Relaxed structures: KRbSn2O3

In KRbSn2O3, every Sn atom was replaced by Ge or Pb. Each began in the structure of KRbSn2O3, and the atoms and the lattice relaxed within its symmetry.

KRbGe2O3 (R-3m), held on the lattice of KRbSn2O3, relaxed in LDA (VASP):
{"group": "R-3m", "cell": {"a": 5.948, "c": 14.266}, "sites": [["Ge", "6c", 0, 0, 0.2278], ["K", "3b", 0, 0, 0.5], ["O", "9d", 0, 0.5, 0.5], ["Rb", "3a", 0, 0, 0]]}
